Crystal record: Y2MnFeO6 (P4/mmm)

Y2MnFeO6 was modelled from La2TiAlO6 (P4/mmm; itself made from LaTiO3 by substitution) by replacing Al by Fe, then replacing Ti by Mn, then replacing La by Y.

How was it computed?
We optimised the atoms and lattice with plane-wave PBE in VASP, keeping the symmetry. For comparison we relaxed it with the machine-learned potential CHGNet 0.3.0.

Computing times, on virtual CPUs of a shared server
Method | k-points | One run
PBE (VASP) | 8×8×4 | 3 min on 4 CPUs
CHGNet 0.3.0 | n/a | under 1 s on 1 CPU
One run is the wall time to compute the 10-atom cell from scratch, at fixed geometry with those k-points, plus any analysis of its bands, orbitals and charges, which differs between methods.

A machine-learned potential finds that this structure, once disturbed, distorts and gains at least 315 meV per atom. PBE often misses the gap of magnetic compounds like this one. The formation energy's elemental references include antiferromagnetic fcc Mn. The density of states is a broadened average over interpolated bands, and can be 20% or more from the value at the Fermi level itself. Bulk Y2MnFeO6 was computed with parallel spins. At its relaxed geometry under PBE, one antiparallel start ends about 445 meV per magnetic atom higher, and no other order was tried.

Where are the atoms?
The crystal is tetragonal, P4/mmm (No. 123), with a = 3.781 Å, c = 7.633 Å. Its sites are O 2h (1/2, 1/2, 0.247), 2f (0, 1/2, 0), 2e (0, 1/2, 1/2); Fe 1d (1/2, 1/2, 1/2); Mn 1c (1/2, 1/2, 0); Y 2g (0, 0, 0.256).

What is known of its stability?
At 0 K, CHGNet 0.3.0 finds it unstable, with imaginary vibration at the zone centre (down to 241i cm⁻¹).

What does the calculation predict?
Property | Method and value
Formation energy (eV/atom) | PBE gives −2.319
Spin moment per atom (μB) | PBE gives 0.60
Volume per atom (Å³) | PBE gives 10.91, CHGNet 0.3.0 gives 11.61
Density of states at E_F (states/eV per atom) | PBE gives 0.30

It has no band gap in PBE, and the states at the Fermi level are mainly Fe d and Mn d.

What has been measured?
A sample of this composition has been made, with a cell that fits Pnma (Sharma et al., 2014).